Relaxed structures: Pt8Sn

Films of Pt8Sn were cut with (100) or (110) faces. Each has the bulk's composition, and bare surfaces. Indices refer to the conventional cell of the ordered crystal (I4/mmm). On the cubic axes of the simpler crystal in which Sn and Pt aren't told apart, (100) is of the type {110} and (110) is of the type {100}. The in-plane lattice was held at the bulk's, and all atoms relaxed.

The (100) surface of Pt8Sn (I4/mmm), 8.4 Å film, relaxed in r2SCAN:
18
Lattice="3.9939 0 0 0 8.4106 0 0 0 19.9849" pbc="T T F"
Pt 0 2.709 6.55
Pt 0 5.701 6.55
Pt 0 0 6.757
Sn 1.997 4.205 7.492
Pt 1.997 1.359 7.997
Pt 1.997 7.052 7.997
Pt 0 2.793 9.223
Pt 0 5.618 9.223
Pt 0 0 9.554
Pt 1.997 4.205 10.431
Pt 1.997 1.412 10.761
Pt 1.997 6.998 10.761
Pt 0 2.846 11.988
Pt 0 5.564 11.988
Sn 0 0 12.493
Pt 1.997 4.205 13.228
Pt 1.997 1.496 13.435
Pt 1.997 6.915 13.435

The (100) surface of Pt8Sn (I4/mmm), 8.4 Å film, relaxed in PBEsol:
18
Lattice="3.9662 0 0 0 8.3745 0 0 0 19.9849" pbc="T T F"
Pt 0 2.688 6.572
Pt 0 5.686 6.572
Pt 0 0 6.759
Sn 1.983 4.187 7.526
Pt 1.983 1.355 7.994
Pt 1.983 7.02 7.994
Pt 0 2.781 9.244
Pt 0 5.594 9.244
Pt 0 0 9.526
Pt 1.983 4.187 10.458
Pt 1.983 1.407 10.74
Pt 1.983 6.968 10.74
Pt 0 2.833 11.991
Pt 0 5.542 11.991
Sn 0 0 12.459
Pt 1.983 4.187 13.226
Pt 1.983 1.499 13.413
Pt 1.983 6.876 13.413

The (110) surface of Pt8Sn (I4/mmm), 11.8 Å film, relaxed in r2SCAN:
18
Lattice="3.9939 0 0 -1.997 5.9472 0 0 0 22.8782" pbc="T T F"
Pt 0 0 6.534
Pt 1.997 2.005 6.569
Pt 0 3.943 6.569
Sn 1.997 0 8.419
Pt 0 1.992 8.502
Pt 1.997 3.956 8.502
Pt 0 0 10.43
Pt 1.997 1.964 10.464
Pt 0 3.984 10.464
Pt 1.997 0 12.448
Pt 0 1.964 12.414
Pt 1.997 3.984 12.414
Pt 1.997 1.992 14.376
Pt 0 3.956 14.376
Sn 0 0 14.459
Pt 1.997 0 16.344
Pt 0 2.005 16.309
Pt 1.997 3.943 16.309

The (110) surface of Pt8Sn (I4/mmm), 11.8 Å film, relaxed in PBEsol:
18
Lattice="3.9662 0 0 -1.9831 5.9216 0 0 0 22.8782" pbc="T T F"
Pt 0 0 6.555
Pt 1.983 1.998 6.588
Pt 0 3.923 6.588
Sn 1.983 0 8.436
Pt 0 1.988 8.512
Pt 1.983 3.934 8.512
Pt 0 0 10.442
Pt 1.983 1.96 10.468
Pt 0 3.962 10.468
Pt 1.983 0 12.437
Pt 0 1.96 12.41
Pt 1.983 3.962 12.41
Sn 0 0 14.442
Pt 1.983 1.988 14.366
Pt 0 3.934 14.366
Pt 1.983 0 16.323
Pt 0 1.998 16.29
Pt 1.983 3.923 16.29
